Monoclinic Zn4P2O7 from first principles

Zn4P2O7 was derived from Hg4P2O7 (P2/c) by replacing Hg by Zn.

PBE+D3(BJ): plane-wave DFT (VASP), gave the structure
HSE06@PBE: hybrid DFT (GPAW), at the PBE+D3(BJ) geometry

Computing times, on virtual CPUs of a shared server
Method | k-points | One run
PBE+D3(BJ) (VASP) | 3×4×2 | not given
HSE06@PBE (GPAW) | 2×3×1 | 5.3 min on 8 CPUs
One run is the wall time to compute the 26-atom cell from scratch, at fixed geometry with those k-points, plus any analysis of its bands, orbitals and charges, which differs between methods.

An atom moved by 0.8 Å as the cell relaxed, so its bonds may not be those that it was built with. The HSE06@PBE k-mesh misses a band edge, which was reached by a step of 0.10 eV along the PBE+D3(BJ) bands. The formation energy's elemental references include orthorhombic P.

data_Zn4P2O7
_symmetry_space_group_name_H-M 'P2/c'
_symmetry_Int_Tables_number 13
_cell_length_a 8.009
_cell_length_b 4.979
_cell_length_c 10.839
_cell_angle_alpha 90
_cell_angle_beta 124.11
_cell_angle_gamma 90
loop_
_atom_site_label
_atom_site_fract_x
_atom_site_fract_y
_atom_site_fract_z
O1 0.1265 0.2927 0.0656
O2 0.5 0.241 0.25
O3 0.2737 0.1494 0.7129
O4 0.3228 0.0134 0.5063
P1 0.2941 0.0806 0.1284
Zn1 0.0339 0.5686 0.159
Zn2 0.5497 0.7039 0.0631

P has 4 O at 1.53 to 1.63 Å.

Property | PBE+D3(BJ) | HSE06@PBE
Band gap (eV) | 1.94 | 2.71
Formation energy (eV/atom) | −1.621 | n/a
Volume per atom (Å³) | 13.76 | n/a
Harmonic-mean electron mass (m_e) | 0.437 | n/a
Harmonic-mean hole mass (m_e) | 0.68 | n/a

In PBE+D3(BJ) the gap is indirect; the valence edge is mainly Zn s, O p and Zn p.